Relaxed structures: GeSiN2O

Films of GeSiN2O with (100) faces were cut to different thicknesses. Each has the bulk's composition, and bare surfaces. Indices refer to the conventional cell of the ordered crystal (P21). The in-plane lattice was held at the bulk's, and all atoms relaxed.

The (100) surface of GeSiN2O (P21), 4.8 Å film, relaxed in PBE (Quantum ESPRESSO):
10
Lattice="5.0287 0 0 0 5.4273 0 0 0 16.3812" pbc="T T F"
N 0.569 4.13 6.542
O 3.44 2.305 6.962
Si 4.067 3.784 6.989
N 3.135 4.976 7.754
Ge 1.324 4.823 7.994
Ge 3.839 1.155 8.387
N 0.621 1.001 8.627
Si 1.553 2.194 9.392
O 0.925 3.672 9.419
N 3.083 1.848 9.839

The (100) surface of GeSiN2O (P21), 9.7 Å film, relaxed in PBE (Quantum ESPRESSO):
20
Lattice="5.0287 0 0 0 5.4273 0 0 0 21.2107" pbc="T T F"
N 0.574 4.146 6.535
O 3.396 2.365 7.044
Si 4.078 3.824 6.99
N 3.135 5.021 7.717
Ge 1.334 4.798 8.016
Ge 3.878 1.16 8.323
N 0.646 1.008 8.624
O 1.094 3.655 9.407
Si 1.361 2.089 9.797
N 3.061 1.702 9.882
N 0.546 1.837 11.329
Si 3.876 1.451 11.414
O 3.609 5.312 11.804
N 3.16 2.531 12.586
Ge 1.364 2.379 12.888
Ge 3.848 4.168 13.195
N 0.62 3.945 13.493
O 0.881 1.174 14.167
Si 1.563 5.142 14.221
N 3.088 4.821 14.676

The (100) surface of GeSiN2O (P21), 14.5 Å film, relaxed in PBE (Quantum ESPRESSO):
30
Lattice="5.0287 0 0 0 5.4273 0 0 0 26.0402" pbc="T T F"
N 0.577 4.144 6.525
O 3.399 2.363 7.038
Si 4.081 3.822 6.982
N 3.138 5.018 7.71
Ge 1.337 4.795 8.007
Ge 3.882 1.157 8.316
N 0.649 1.004 8.618
O 1.097 3.65 9.397
Si 1.362 2.084 9.794
N 3.063 1.694 9.877
N 0.548 1.838 11.324
Si 3.88 1.482 11.412
O 3.547 5.372 11.876
N 3.162 2.573 12.56
Ge 1.37 2.361 12.9
Ge 3.884 4.167 13.14
N 0.647 3.955 13.48
O 1.033 1.155 14.165
Si 1.365 5.046 14.629
N 3.062 4.69 14.716
Si 3.876 4.444 16.246
N 0.549 4.834 16.164
O 3.612 2.878 16.643
N 3.164 0.097 17.423
Ge 1.367 5.371 17.725
Ge 3.851 1.733 18.033
N 0.624 1.51 18.33
O 0.885 4.164 19.002
Si 1.567 2.706 19.058
N 3.091 2.384 19.516

The (100) surface of GeSiN2O (P21), 19.3 Å film, relaxed in PBE (Quantum ESPRESSO):
40
Lattice="5.0287 0 0 0 5.4273 0 0 0 30.8697" pbc="T T F"
N 0.579 4.141 6.521
O 3.401 2.361 7.035
Si 4.083 3.819 6.978
N 3.14 5.016 7.707
Ge 1.339 4.793 8.004
Ge 3.884 1.155 8.312
N 0.651 1.001 8.613
O 1.1 3.647 9.394
Si 1.364 2.081 9.79
N 3.065 1.692 9.873
N 0.549 1.834 11.32
Si 3.881 1.479 11.408
O 3.547 5.37 11.872
N 3.163 2.57 12.556
Ge 1.371 2.358 12.895
Ge 3.886 4.164 13.135
N 0.649 3.952 13.474
O 1.034 1.152 14.16
Si 1.364 5.042 14.627
N 3.062 4.684 14.711
Si 3.878 4.475 16.243
N 0.548 4.833 16.159
O 3.548 2.937 16.71
N 3.163 0.137 17.396
Ge 1.372 5.353 17.735
Ge 3.886 1.731 17.974
N 0.649 1.52 18.313
O 1.032 4.146 18.998
Si 1.367 2.611 19.462
N 3.064 2.255 19.55
N 0.55 2.398 20.997
Si 3.878 2.008 21.08
O 3.614 0.442 21.476
N 3.166 3.088 22.256
Ge 1.37 2.935 22.558
Ge 3.853 4.724 22.866
N 0.626 4.501 23.163
O 0.886 1.728 23.835
Si 1.569 0.27 23.891
N 3.093 5.376 24.348
